Crystal record: Cu9Cd2Ge (P4/mmm)

This crystal was derived from Cu9Zn2Ge (P4/mmm) by replacing Zn by Cd.

How was it computed?
We optimised the atoms and lattice with plane-wave r2SCAN, keeping the symmetry. For comparison we relaxed it with the hybrid HISS, PBEsol and the machine-learned potential MACE-MPA-0.

Computing times, on virtual CPUs of a shared AMD EPYC server
Method | k-points | One run
r2SCAN | 8×8×3 | 65 s on 1 CPU
PBEsol | 8×8×3 | 39 s on 1 CPU
r2SCAN+SOC | 8×8×3 | 2.6 min on 2 CPUs
HISS | 8×8×3 | 49 s on 8 CPUs
MACE-MPA-0 | n/a | under 1 s on 1 CPU
One run is the wall time to compute the 12-atom cell from scratch, at fixed geometry with those k-points, plus any analysis of its bands, orbitals and charges, which differs between methods.

r2SCAN: This metal's shear constants change too much with the k-mesh or smearing to give. HISS tends to make a metal's bands too wide and its moments too large, so a GGA is often nearer to measurement. HISS is a doubly range-separated hybrid on PBE, with exact exchange only at middle range. The density of states is a broadened average over interpolated bands, and can be 20% or more from the value at the Fermi level itself.

Where are the atoms?
data_Cu9Cd2Ge
_symmetry_space_group_name_H-M 'P4/mmm'
_symmetry_Int_Tables_number 123
_cell_length_a 3.81
_cell_length_b 3.81
_cell_length_c 10.86
_cell_angle_alpha 90
_cell_angle_beta 90
_cell_angle_gamma 90
loop_
_atom_site_label
_atom_site_fract_x
_atom_site_fract_y
_atom_site_fract_z
Cu1 0 0 0
Cu2 0 0.5 0.5
Cu3 0 0 0.327
Cu4 0 0.5 0.155
Cd1 0.5 0.5 0.329
Ge1 0.5 0.5 0

What does the calculation predict?
Property | r2SCAN | HISS | PBEsol | MACE-MPA-0
Formation energy (eV/atom) | 0.055 | n/a | 0.033 | 0.047
Volume per atom (Å³) | 13.14 | 13.54 | 12.93 | 13.67
Bulk modulus (GPa) | 133 | n/a | 139 | 113
Density of states within 0.4 eV of E_F (states/eV per atom) | 0.26 | 0.19 | 0.27 | n/a
Highest phonon at Γ (cm⁻¹) | n/a | n/a | 225 | 202

It has no band gap in r2SCAN. It has none in HISS either.

What is known of its stability?
At 0 K, PBEsol finds no imaginary vibration at the zone centre. In r2SCAN it is unstable against its elements.